Crystal record: CuCo7 (P4/mmm)

This crystal was built from MnCo7 (P4/mmm; itself made from Ni3Fe by substitution) by replacing Mn by Cu.

We optimised the atoms and lattice with plane-wave PBEsol in VASP, keeping the symmetry. For comparison we relaxed it with the machine-learned potential PET-OMat-S.

Computing times, on virtual CPUs of a shared server
Method | k-points | One run
PBEsol (VASP) | 10×10×5 | 3.7 min on 6 CPUs
PET-OMat-S | n/a | under 1 s on 1 CPU
One run is the wall time to compute the 8-atom cell from scratch, at fixed geometry with those k-points, plus any analysis of its bands, orbitals and charges, which differs between methods.

The density of states is a broadened average over interpolated bands, and can be 20% or more from the value at the Fermi level itself. The spins were started parallel, and another order may lie lower.

The crystal is tetragonal (P4/mmm). Its primitive cell in POSCAR format:
CuCo7
1.0
-3.4824 0 0
0 -3.4824 0
0 0 6.9186
Cu Co
1 7
Direct
0 0 0
0.5 0.5 0
0.5 0 0.2533
0 0.5 0.2533
0 0 0.5
0.5 0.5 0.5
0.5 0 0.7467
0 0.5 0.7467

Formation energy (eV/atom): PBEsol gives 0.070, PET-OMat-S gives 0.066
Spin moment per atom (μB): PBEsol gives 1.41
Volume per atom (Å³): PBEsol gives 10.49, PET-OMat-S gives 10.98
Bulk modulus (GPa): PET-OMat-S gives 179
Density of states at E_F (states/eV per atom): PBEsol gives 1.13

It has no band gap in PBEsol, and the states at the Fermi level are mainly Co d.

At 0 K, PET-OMat-S finds no imaginary vibration in a supercell of 32 atoms. In PBEsol it is unstable against its elements.